Relaxed structures: ZnTlGaO4

Hydrostatic pressure was applied to ZnTlGaO4. The atoms and the lattice relaxed at each pressure.

ZnTlGaO4 (R3m), at 1.5 GPa, relaxed in PBEsol (VASP):
{"group": "R3m", "cell": {"a": 3.374, "c": 25.904}, "sites": [["Ga", "3a", 0, 0, 0.2116], ["O", "3a", 0, 0, 0.1361], ["O", "3a", 0, 0, 0.2861], ["O", "3a", 0, 0, 0.708], ["O", "3a", 0, 0, 0.8765], ["Tl", "3a", 0, 0, 0.9977], ["Zn", "3a", 0, 0, 0.784]]}

ZnTlGaO4 (R3m), at 3 GPa, relaxed in PBEsol (VASP):
{"group": "R3m", "cell": {"a": 3.363, "c": 25.835}, "sites": [["Ga", "3a", 0, 0, 0.2116], ["O", "3a", 0, 0, 0.136], ["O", "3a", 0, 0, 0.2861], ["O", "3a", 0, 0, 0.7081], ["O", "3a", 0, 0, 0.8765], ["Tl", "3a", 0, 0, 0.9977], ["Zn", "3a", 0, 0, 0.784]]}

ZnTlGaO4 (R3m), at 4.5 GPa, relaxed in PBEsol (VASP):
{"group": "R3m", "cell": {"a": 3.353, "c": 25.768}, "sites": [["Ga", "3a", 0, 0, 0.2116], ["O", "3a", 0, 0, 0.1359], ["O", "3a", 0, 0, 0.2861], ["O", "3a", 0, 0, 0.7081], ["O", "3a", 0, 0, 0.8766], ["Tl", "3a", 0, 0, 0.9978], ["Zn", "3a", 0, 0, 0.784]]}
